Relaxed structures: Hf4O

Films of Hf4O were cut with (010) or (110) faces. Each has the bulk's composition, and bare surfaces. The in-plane lattice was held at the bulk's, and all atoms relaxed.

Hf4O (Fdd2), relaxed in PBEsol:
{"group": "Fdd2", "cell": {"a": 10.074, "b": 11.105, "c": 6.372}, "sites": [["Hf", "16b", 0.1221, 0.1682, 0.0005], ["Hf", "16b", 0.1229, 0.1659, 0.5041], ["O", "8a", 0, 0, 0.4974]]}

The (010) surface of Hf4O (Fdd2), 13.9 Å film, relaxed in r2SCAN:
25
Lattice="6.0063 0.0115 0 -2.5632 5.4319 0 0 0 25.9729" pbc="T T F"
Hf 2.419 5.436 6.598
Hf 0.208 3.224 6.689
O 0.462 5.363 7.291
Hf 2.912 2.256 7.929
Hf -1.391 4.967 8.433
Hf -0.285 2.09 9.23
Hf 1.52 4.764 9.283
O 0.015 0.046 10.207
Hf 2.029 0.827 11.06
Hf 3.737 3.485 11.146
Hf 5.029 0.777 12.045
Hf 0.716 3.49 12.08
O -1.242 2.779 12.986
Hf 2.832 2.166 13.928
Hf -1.438 4.852 13.893
Hf -0.174 2.148 14.827
Hf 1.599 4.909 14.913
O 1.756 2.755 15.766
Hf 1.931 0.693 16.689
Hf 3.732 3.36 16.742
Hf 0.799 3.582 17.54
Hf 5.076 0.888 18.044
O 0.363 5.425 18.682
Hf -1.461 4.28 19.284
Hf 2.154 1.793 19.375

The (010) surface of Hf4O (Fdd2), 13.9 Å film, relaxed in PBEsol:
25
Lattice="5.96 0 0 -2.5537 5.3852 0 0 0 25.9729" pbc="T T F"
Hf 4.949 0.049 6.666
Hf 0.228 3.202 6.745
O 0.434 5.332 7.335
Hf 2.879 2.218 7.989
Hf -1.387 4.923 8.468
Hf -0.295 2.062 9.257
Hf 1.493 4.702 9.32
O 0.008 0.041 10.236
Hf 2.01 0.811 11.066
Hf 3.702 3.433 11.153
Hf 4.982 0.748 12.058
Hf 0.707 3.449 12.095
O -1.241 2.749 12.986
Hf 2.798 2.13 13.915
Hf -1.444 4.809 13.877
Hf -0.187 2.124 14.82
Hf 1.575 4.856 14.907
O 1.737 2.718 15.737
Hf 1.905 0.671 16.653
Hf 3.693 3.309 16.716
Hf 0.786 3.549 17.505
Hf 5.027 0.859 17.984
O 0.375 5.369 18.638
Hf -1.461 4.27 19.228
Hf 2.181 1.8 19.307

The (110) surface of Hf4O (Fdd2), 14.9 Å film, relaxed in r2SCAN:
40
Lattice="6.4409 0 0 0 7.5473 0 0 0 27.3437" pbc="T T F"
Hf 3.2 6.948 6.633
Hf 0.036 7.015 6.62
Hf 1.574 1.784 7.758
Hf 4.915 1.804 7.8
O 6.411 3.414 7.927
O 4.839 7.215 8.092
Hf 1.602 5.005 8.371
Hf 4.908 4.98 8.358
Hf 3.266 7.267 9.642
Hf 6.423 7.337 9.662
Hf 0.043 2.866 10.184
Hf 3.225 2.885 10.194
Hf 1.632 5.241 11.489
Hf 4.822 5.253 11.465
O 1.575 3.049 11.785
O 3.183 6.815 11.81
Hf 1.642 0.838 12.12
Hf 4.829 0.812 12.131
Hf 0.02 3.201 13.375
Hf 3.212 3.221 13.36
Hf 3.24 6.287 13.969
Hf 6.432 6.267 13.984
Hf 1.609 1.128 15.212
Hf 4.863 1.102 15.224
O 6.403 2.673 15.534
O 4.796 6.439 15.559
Hf 1.602 4.235 15.878
Hf 4.852 4.247 15.854
Hf 0.004 6.603 17.15
Hf 3.264 6.622 17.16
Hf 0.045 2.221 17.701
Hf 3.203 2.151 17.682
Hf 1.687 4.508 18.986
Hf 4.822 4.483 18.973
O 1.618 2.273 19.252
O 3.19 6.074 19.416
Hf 1.695 0.137 19.544
Hf 4.794 0.156 19.585
Hf 3.257 2.473 20.724
Hf 6.42 2.539 20.711

The (110) surface of Hf4O (Fdd2), 14.9 Å film, relaxed in PBEsol:
40
Lattice="6.3721 0 0 0 7.4969 0 0 0 27.3437" pbc="T T F"
Hf 3.166 6.889 6.674
Hf 0.038 6.953 6.677
Hf 1.573 1.773 7.798
Hf 4.851 1.79 7.83
O 6.346 3.381 7.957
O 4.786 7.156 8.126
Hf 4.848 4.94 8.4
Hf 1.588 4.96 8.409
Hf 3.224 7.237 9.667
Hf 6.355 7.299 9.691
Hf 0.04 2.836 10.207
Hf 3.194 2.851 10.217
Hf 1.608 5.21 11.49
Hf 4.774 5.224 11.469
O 1.562 3.029 11.799
O 3.152 6.768 11.821
Hf 1.619 0.83 12.136
Hf 4.783 0.802 12.148
Hf 0.012 3.193 13.377
Hf 3.182 3.212 13.364
Hf 3.198 6.231 13.966
Hf 6.368 6.213 13.98
Hf 1.597 1.125 15.195
Hf 4.805 1.097 15.208
O 6.338 2.657 15.522
O 4.749 6.396 15.545
Hf 1.588 4.2 15.875
Hf 4.794 4.214 15.854
Hf 0.008 6.574 17.127
Hf 3.226 6.589 17.136
Hf 3.169 2.126 17.653
Hf 0.038 2.187 17.677
Hf 1.662 4.485 18.943
Hf 4.774 4.465 18.935
O 1.6 2.269 19.218
O 3.16 6.043 19.387
Hf 1.665 0.138 19.513
Hf 4.759 0.155 19.546
Hf 3.224 2.471 20.667
Hf 6.352 2.535 20.67
